Crystal record: Zr2TlN (P63/mmc)

Zr2TlN was modelled from Zr2InN (P63/mmc) by replacing In by Tl.

How was it computed?
VASP relaxed the cell in r2SCAN, with PBE PAW potentials (N, Zr_sv, Tl_d), a 520 eV cutoff, Gaussian smearing of 0.1 eV. A copy was also relaxed with PBEsol (VASP) and the machine-learned potential SevenNet-0.

Computing times, on virtual CPUs of a shared AMD EPYC server
Method | k-points | One run
r2SCAN (VASP) | 13×13×3 | 4.3 min on 2 CPUs
PBEsol (VASP) | 13×13×3 | 3.1 min on 1 CPU
TM (VASP) | 13×13×3 | 10 min on 2 CPUs
SevenNet-0 | n/a | under 1 s on 1 CPU
One run is the wall time to compute the 8-atom cell from scratch, at fixed geometry with those k-points, plus any analysis of its bands, orbitals and charges, which differs between methods.

The density of states is a broadened average over interpolated bands, and can be 20% or more from the value at the Fermi level itself.

Where are the atoms?
{"space_group": "P63/mmc (No. 194)", "abc_angstrom": [3.317, 3.317, 14.843], "angles": [90, 90, 120], "sites": [["N", "2a", 0, 0, 0], ["Zr", "4f", 0.6667, 0.3333, 0.0831], ["Tl", "2c", 0.3333, 0.6667, 0.25]]}

What does the calculation predict?
Method | Formation energy (eV/atom) | Volume per atom (Å³) | Bulk modulus (GPa) | Density of states at E_F (states/eV per atom)
r2SCAN | −1.144 | 17.68 | n/a | 0.44
PBEsol | −1.162 | 17.24 | n/a | 0.43
SevenNet-0 | −0.979 | 18.09 | 121 | n/a

It has no band gap in r2SCAN, and the states at the Fermi level are mainly Zr d.

What is known of its stability?
At 0 K, SevenNet-0 finds no imaginary vibration in a supercell of 32 atoms.